Crystal record: V2Ni (P-3m1)

This crystal was modelled from V2Ru (P-3m1) by replacing Ru by Ni.

Method
Our DFT code relaxed the cell in r2SCAN, with our DFT code's soft PAW datasets, plane waves to 500 eV, Gaussian smearing of 0.1 eV. A copy was also relaxed with the hybrid HSE06 (our DFT code) and the hybrid HISS+SOC (our DFT code).

Computing times, on virtual CPUs of a shared AMD EPYC server
Method | k-points | One run
r2SCAN (our DFT code) | 10×10×7 | 36 s on 1 CPU
v2-sregTM (VASP) | 10×10×7 | not given
MS2 (GPAW) | 10×10×7 | not given
HSE06 (our DFT code) | 8×8×6 | 34 s on 4 CPUs
HISS+SOC (our DFT code) | 8×8×6 | 3.6 min on 12 CPUs
RPA@r2SCAN (VASP) | n/a | not given
One run is the wall time to compute the 6-atom cell from scratch, at fixed geometry with those k-points, plus any analysis of its bands, orbitals and charges, which differs between methods. The RPA's time for a cell covers about twenty starts of its program, on the primitive cell and several k-meshes, which count as one run.

A machine-learned potential finds that this structure, once disturbed, distorts and gains at least 53 meV per atom. The properties listed below are for a state with no moment on Ni. HSE06 tends to make a metal's bands too wide and its moments too large, so a GGA is often nearer to measurement. HISS+SOC tends to make a metal's bands too wide and its moments too large, so a GGA is often nearer to measurement. HISS is a doubly range-separated hybrid on PBE, with exact exchange only at middle range. The density of states is a broadened average over interpolated bands, and can be 20% or more from the value at the Fermi level itself.

Structure
{"space_group": "P-3m1 (No. 164)", "abc_angstrom": [4.107, 4.107, 5.025], "angles": [90, 90, 120], "sites": [["V", "1a", 0, 0, 0], ["V", "1b", 0, 0, 0.5], ["V", "2d", 0.3333, 0.6667, 0.1497], ["Ni", "2d", 0.6667, 0.3333, 0.3622]]}

Stability
At 0 K, r2SCAN finds no imaginary vibration at the zone centre, though PBEsol in our DFT code finds almost no stiffness against one strain. The RPA's numerical error is about 5 meV per atom in a crystal with a clear gap and 15 in one without, or at times three times that, so it doesn't resolve smaller differences. Its formation energies count from magnetic elements whose own energies can be 0.1 to 0.2 eV per atom off. In RPA@r2SCAN (VASP), at the r2SCAN geometry, this crystal's formation energy from the elements is −0.002 eV/atom.

Properties
Property | r2SCAN | HSE06 | HISS+SOC
Formation energy (eV/atom) | −0.011 | 0.048 | n/a
Volume per atom (Å³) | 12.23 | 12.08 | 12.03
Bulk modulus (GPa) | n/a | 213 | n/a
Density of states at E_F (states/eV per atom) | 1.42 | 0.68 | 0.44
Shear modulus (GPa) | n/a | 50 | n/a
Debye temperature from elasticity (K) | n/a | 384 | n/a

It has no band gap in r2SCAN, and the states at the Fermi level are mainly V d and Ni d. It has none in HSE06 or HISS+SOC either.